Tetragonal Li2PbTiO4 from first principles

This crystal was derived from Li2PbHfO4 (I-4m2; itself made from LiScO2 by substitution) by replacing Hf by Ti.

PBE: plane-wave DFT (VASP), gave the structure
MACE-MPA-0: machine-learned potential, relaxed for itself

Computing times, on virtual CPUs of a shared server
Method | k-points | One run
PBE (VASP) | 6×6×6 | 73 s on 1 CPU
MACE-MPA-0 | n/a | under 1 s on 1 CPU
One run is the wall time to compute the 8-atom cell from scratch, at fixed geometry with those k-points, plus any analysis of its bands, orbitals and charges, which differs between methods.

A machine-learned potential finds that this structure, once disturbed, distorts and gains at least 143 meV per atom. Spin-orbit coupling is left out of the properties listed below, though the crystal holds Pb. In PBE, the valence edge lies off the points of symmetry and was only roughly located, which at times puts the hole mass 10% or more off.

data_Li2PbTiO4
_symmetry_space_group_name_H-M 'I-4m2'
_symmetry_Int_Tables_number 119
_cell_length_a 4.117
_cell_length_b 4.117
_cell_length_c 12
_cell_angle_alpha 90
_cell_angle_beta 90
_cell_angle_gamma 90
loop_
_atom_site_label
_atom_site_fract_x
_atom_site_fract_y
_atom_site_fract_z
Li1 0 0 0
Li2 0.5 0 0.25
O1 0 0 0.2542
O2 0 0.5 0.0851
Ti1 0 0.5 0.25
Pb1 0 0 0.5

Li has 4 O at 2.06 to 2.30 Å; Ti has 6 O at 1.98 to 2.06 Å; Pb has 4 O at 2.30 Å.

Band gap (eV): PBE gives 0.37
Formation energy (eV/atom): PBE gives −2.003, MACE-MPA-0 gives −2.109
Volume per atom (Å³): PBE gives 12.71, MACE-MPA-0 gives 12.86
Harmonic-mean hole mass (m_e): PBE gives 0.71
Highest TO phonon at Γ (cm⁻¹): PBE gives 540, MACE-MPA-0 gives 446

In PBE the gap is indirect; the valence edge is mainly O p and Pb s; the conduction edge is mainly Ti d.

At 0 K, PBE finds it unstable, with imaginary vibration at the zone centre (down to 296i cm⁻¹).